Relaxed structures: MgMnAu2

In MgMnAu2, one Mn atom in 8 was replaced by V, Zn or Re. All runs used one cell of 32 atoms, in which the atoms and the lattice relaxed.

V substituting for Mn in MgMnAu2 (P4/mmm), 1 in 8, spin-polarized, relaxed in PBEsol:
{"group": "I4/mmm", "cell": {"a": 9.013, "c": 13.018}, "sites": [["Au", "16n", 0, 0.2498, 0.1182], ["Au", "16n", 0, 0.2509, 0.3815], ["Mg", "4d", 0, 0.5, 0.25], ["Mg", "4e", 0, 0, 0.2505], ["Mg", "8f", 0.25, 0.25, 0.25], ["Mn", "2a", 0, 0, 0], ["Mn", "4c", 0, 0.5, 0], ["Mn", "8h", 0.2493, 0.2493, 0.5], ["V", "2b", 0, 0, 0.5]]}

V substituting for Mn in MgMnAu2 (P4/mmm), 1 in 8, spin-polarized, relaxed in r2SCAN:
{"group": "I4/mmm", "cell": {"a": 9.173, "c": 12.981}, "sites": [["Au", "16n", 0, 0.2491, 0.121], ["Au", "16n", 0, 0.2515, 0.3784], ["Mg", "4d", 0, 0.5, 0.25], ["Mg", "4e", 0, 0, 0.2518], ["Mg", "8f", 0.25, 0.25, 0.25], ["Mn", "2a", 0, 0, 0], ["Mn", "4c", 0, 0.5, 0], ["Mn", "8h", 0.2487, 0.2487, 0.5], ["V", "2b", 0, 0, 0.5]]}

Zn substituting for Mn in MgMnAu2 (P4/mmm), 1 in 8, spin-polarized, relaxed in PBEsol:
{"group": "I4/mmm", "cell": {"a": 9.04, "c": 12.89}, "sites": [["Au", "16n", 0, 0.2497, 0.3816], ["Au", "16n", 0, 0.2504, 0.1182], ["Mg", "4d", 0, 0.5, 0.25], ["Mg", "4e", 0, 0, 0.2494], ["Mg", "8f", 0.25, 0.25, 0.25], ["Mn", "2a", 0, 0, 0], ["Mn", "4c", 0, 0.5, 0], ["Mn", "8h", 0.2498, 0.2498, 0], ["Zn", "2b", 0, 0, 0.5]]}

Zn substituting for Mn in MgMnAu2 (P4/mmm), 1 in 8, spin-polarized, relaxed in r2SCAN:
{"group": "I4/mmm", "cell": {"a": 9.154, "c": 12.96}, "sites": [["Au", "16n", 0, 0.2487, 0.3793], ["Au", "16n", 0, 0.2503, 0.1213], ["Mg", "4d", 0, 0.5, 0.25], ["Mg", "4e", 0, 0, 0.2501], ["Mg", "8f", 0.25, 0.25, 0.25], ["Mn", "2a", 0, 0, 0], ["Mn", "4c", 0, 0.5, 0], ["Mn", "8h", 0.2497, 0.2497, 0], ["Zn", "2b", 0, 0, 0.5]]}

Re substituting for Mn in MgMnAu2 (P4/mmm), 1 in 8, spin-polarized, relaxed in PBEsol (doubtful):
{"group": "I4/mmm", "cell": {"a": 8.667, "c": 13.981}, "sites": [["Au", "16n", 0, 0.2509, 0.3757], ["Au", "16n", 0, 0.2509, 0.1156], ["Mg", "4d", 0, 0.5, 0.25], ["Mg", "4e", 0, 0, 0.2464], ["Mg", "8f", 0.25, 0.25, 0.25], ["Mn", "2a", 0, 0, 0], ["Mn", "4c", 0, 0.5, 0], ["Mn", "8h", 0.2368, 0.2368, 0.5], ["Re", "2b", 0, 0, 0.5]]}

Re substituting for Mn in MgMnAu2 (P4/mmm), 1 in 8, spin-polarized, relaxed in r2SCAN (doubtful):
{"group": "I4/mmm", "cell": {"a": 8.994, "c": 13.446}, "sites": [["Au", "16n", 0, 0.2503, 0.3756], ["Au", "16n", 0, 0.2506, 0.1197], ["Mg", "4d", 0, 0.5, 0.25], ["Mg", "4e", 0, 0, 0.2487], ["Mg", "8f", 0.25, 0.25, 0.25], ["Mn", "2a", 0, 0, 0], ["Mn", "4c", 0, 0.5, 0], ["Mn", "8h", 0.2431, 0.2431, 0.5], ["Re", "2b", 0, 0, 0.5]]}
